Crystal record: InGa3Sb3As (Cm)

InGa3Sb3As was modelled from InGa3P3As (Cm; itself made from GaP by substitution) by replacing P by Sb.

How was it computed?
We optimised the atoms and lattice with plane-wave PBEsol in VASP, keeping the symmetry. For comparison we relaxed it with the machine-learned potential PET-OMat-S.

Computing times, on virtual CPUs of a shared server
Method | k-points | One run
PBEsol (VASP) | 7×7×4 | 3.5 min on 2 CPUs
r2SCAN (VASP) | 7×7×4 | 4.4 min on 4 CPUs
PET-OMat-S | n/a | under 1 s on 1 CPU
One run is the wall time to compute the 8-atom cell from scratch, at fixed geometry with those k-points, plus any analysis of its bands, orbitals and charges, which differs between methods.

The hardness isn't simulated, but is estimated as 0.151 times the shear modulus, by Teter's empirical rule. In tests on known covalent crystals, that was typically within 20% of the measured hardness, and at times 50% off. It leaves out the hardening of real samples by alloying, dopants and other defects.

Where are the atoms?
The crystal is monoclinic (Cm). Its primitive cell in POSCAR format:
InGa3Sb3As
1.0
7.1534 -2.1561 -0.008
7.1534 2.1561 -0.008
-1.3088 0 7.3772
Sb Ga As In
3 3 1 1
Direct
0.3187 0.3187 0.454
0.0665 0.0665 0.6956
0.5519 0.5519 0.1796
0.988 0.988 0.9926
0.5055 0.5055 0.5055
0.255 0.255 0.7644
0.813 0.813 0.9232
0.7515 0.7515 0.2351

In has 1 As at 2.64 and 3 Sb at 2.78 to 2.81 Å.

What is known of its stability?
At 0 K, local-orbital LDA in the program CP2K finds no imaginary vibration at the zone centre.

What does the calculation predict?
Property | PBEsol | PET-OMat-S
Formation energy (eV/atom) | −0.129 | −0.156
Volume per atom (Å³) | 28.44 | 29.89
Bulk modulus (GPa) | n/a | 44
Vickers hardness estimate (GPa) | n/a | 3.9
Shear modulus (GPa) | n/a | 26
Debye temperature from elasticity (K) | n/a | 236

It has no band gap in PBEsol.